Relaxed structures: Si5C4Ge

A uniaxial stress strained Si5C4Ge along [100]. Positive strain is tensile. Indices refer to the conventional cell of the ordered crystal (Cm). The atoms and the rest of the lattice relaxed, so that the only stress is the imposed one.

Si5C4Ge (Cm), -0.5% uniaxial strain along [100], relaxed in PBEsol (GPAW):
{"group": "Cm", "cell": {"a": 10.734, "b": 3.161, "c": 8.022, "beta": 118.87}, "sites": [["C", "2a", 0.1078, 0.5, 0.4266], ["C", "2a", 0.1897, 0, 0.7929], ["C", "2a", 0.3109, 0.5, 0.2099], ["C", "2a", 0.3909, 0, 0.5748], ["Ge", "2a", 0.0062, 0, 0.0077], ["Si", "2a", 0.0091, 0, 0.296], ["Si", "2a", 0.0929, 0.5, 0.6555], ["Si", "2a", 0.234, 0, 0.0571], ["Si", "2a", 0.2939, 0.5, 0.439], ["Si", "2a", 0.3646, 0, 0.7906]]}

Si5C4Ge (Cm), +0.5% uniaxial strain along [100], relaxed in PBEsol (GPAW):
{"group": "Cm", "cell": {"a": 10.842, "b": 3.157, "c": 8.03, "beta": 119.26}, "sites": [["C", "2a", 0.108, 0.5, 0.4266], ["C", "2a", 0.1901, 0, 0.7932], ["C", "2a", 0.3114, 0.5, 0.2099], ["C", "2a", 0.3911, 0, 0.5752], ["Ge", "2a", 0.0069, 0, 0.0079], ["Si", "2a", 0.0087, 0, 0.2956], ["Si", "2a", 0.0927, 0.5, 0.6554], ["Si", "2a", 0.2335, 0, 0.057], ["Si", "2a", 0.2939, 0.5, 0.4389], ["Si", "2a", 0.3638, 0, 0.7903]]}

Si5C4Ge (Cm), +1% uniaxial strain along [100], relaxed in PBEsol (GPAW):
{"group": "Cm", "cell": {"a": 10.896, "b": 3.155, "c": 8.035, "beta": 119.45}, "sites": [["C", "2a", 0.108, 0.5, 0.4266], ["C", "2a", 0.1903, 0, 0.7933], ["C", "2a", 0.3116, 0.5, 0.2099], ["C", "2a", 0.3912, 0, 0.5755], ["Ge", "2a", 0.0073, 0, 0.0081], ["Si", "2a", 0.0084, 0, 0.2954], ["Si", "2a", 0.0926, 0.5, 0.6553], ["Si", "2a", 0.2333, 0, 0.0569], ["Si", "2a", 0.2938, 0.5, 0.4388], ["Si", "2a", 0.3634, 0, 0.7901]]}

Si5C4Ge (Cm), +1% uniaxial strain along [100], other dimensions held, relaxed in PBEsol (GPAW):
{"group": "Cm", "cell": {"a": 10.896, "b": 3.159, "c": 8.045, "beta": 119.3}, "sites": [["C", "2a", 0.1088, 0.5, 0.4245], ["C", "2a", 0.1884, 0, 0.7901], ["C", "2a", 0.3096, 0.5, 0.2067], ["C", "2a", 0.3921, 0, 0.5735], ["Ge", "2a", 0.4929, 0.5, 0.992], ["Si", "2a", 0.1364, 0.5, 0.2097], ["Si", "2a", 0.2061, 0, 0.5611], ["Si", "2a", 0.2667, 0.5, 0.9431], ["Si", "2a", 0.4073, 0, 0.3447], ["Si", "2a", 0.4916, 0.5, 0.7047]]}
